Relaxed structures: WMo3N4

Hydrostatic pressure was applied to WMo3N4. The atoms and the lattice relaxed at each pressure.

WMo3N4 (P63mc), unstable to distortion according to a learned potential, relaxed in r2SCAN+SOC:
{"group": "P6_3mc", "cell": {"a": 5.727, "c": 5.665}, "sites": [["Mo", "6c", 0.0263, 0.5132, 0.9921], ["N", "2b", "1/3", "2/3", 0.7173], ["N", "6c", 0.1639, 0.3279, 0.2489], ["W", "2a", 0, 0, 0.4866]]}

WMo3N4 (P63mc), at 2.5 GPa, relaxed in r2SCAN:
{"group": "P6_3mc", "cell": {"a": 5.712, "c": 5.658}, "sites": [["Mo", "6c", 0.0258, 0.5129, 0.9921], ["N", "2b", "1/3", "2/3", 0.7174], ["N", "6c", 0.164, 0.3281, 0.2488], ["W", "2a", 0, 0, 0.4869]]}

WMo3N4 (P63mc), at 2.5 GPa, relaxed in PBEsol:
{"group": "P6_3mc", "cell": {"a": 5.658, "c": 5.646}, "sites": [["Mo", "6c", 0.0172, 0.5086, 0.9921], ["N", "2b", "1/3", "2/3", 0.724], ["N", "6c", 0.1647, 0.3294, 0.2465], ["W", "2a", 0, 0, 0.4871]]}

WMo3N4 (P63mc), at 2.5 GPa, relaxed in r2SCAN+SOC:
{"group": "P6_3mc", "cell": {"a": 5.711, "c": 5.658}, "sites": [["Mo", "6c", 0.0257, 0.5129, 0.9921], ["N", "2b", "1/3", "2/3", 0.7174], ["N", "6c", 0.164, 0.3281, 0.2488], ["W", "2a", 0, 0, 0.4869]]}

WMo3N4 (P63mc), at 5 GPa, relaxed in r2SCAN:
{"group": "P6_3mc", "cell": {"a": 5.696, "c": 5.65}, "sites": [["Mo", "6c", 0.0252, 0.5126, 0.992], ["N", "2b", "1/3", "2/3", 0.7175], ["N", "6c", 0.1641, 0.3283, 0.2488], ["W", "2a", 0, 0, 0.4872]]}

WMo3N4 (P63mc), at 5 GPa, relaxed in r2SCAN+SOC:
{"group": "P6_3mc", "cell": {"a": 5.696, "c": 5.65}, "sites": [["Mo", "6c", 0.0252, 0.5126, 0.992], ["N", "2b", "1/3", "2/3", 0.7174], ["N", "6c", 0.1641, 0.3283, 0.2488], ["W", "2a", 0, 0, 0.4872]]}

WMo3N4 (P63mc), at 7.5 GPa, relaxed in r2SCAN:
{"group": "P6_3mc", "cell": {"a": 5.681, "c": 5.642}, "sites": [["Mo", "6c", 0.0247, 0.5123, 0.9919], ["N", "2b", "1/3", "2/3", 0.7176], ["N", "6c", 0.1642, 0.3285, 0.2487], ["W", "2a", 0, 0, 0.4875]]}

WMo3N4 (P63mc), at 7.5 GPa, relaxed in PBEsol:
{"group": "P6_3mc", "cell": {"a": 5.63, "c": 5.631}, "sites": [["Mo", "6c", 0.016, 0.508, 0.992], ["N", "2b", "1/3", "2/3", 0.7246], ["N", "6c", 0.1648, 0.3296, 0.2463], ["W", "2a", 0, 0, 0.4876]]}

WMo3N4 (P63mc), at 7.5 GPa, relaxed in r2SCAN+SOC:
{"group": "P6_3mc", "cell": {"a": 5.681, "c": 5.642}, "sites": [["Mo", "6c", 0.0246, 0.5123, 0.9919], ["N", "2b", "1/3", "2/3", 0.7176], ["N", "6c", 0.1642, 0.3284, 0.2487], ["W", "2a", 0, 0, 0.4875]]}
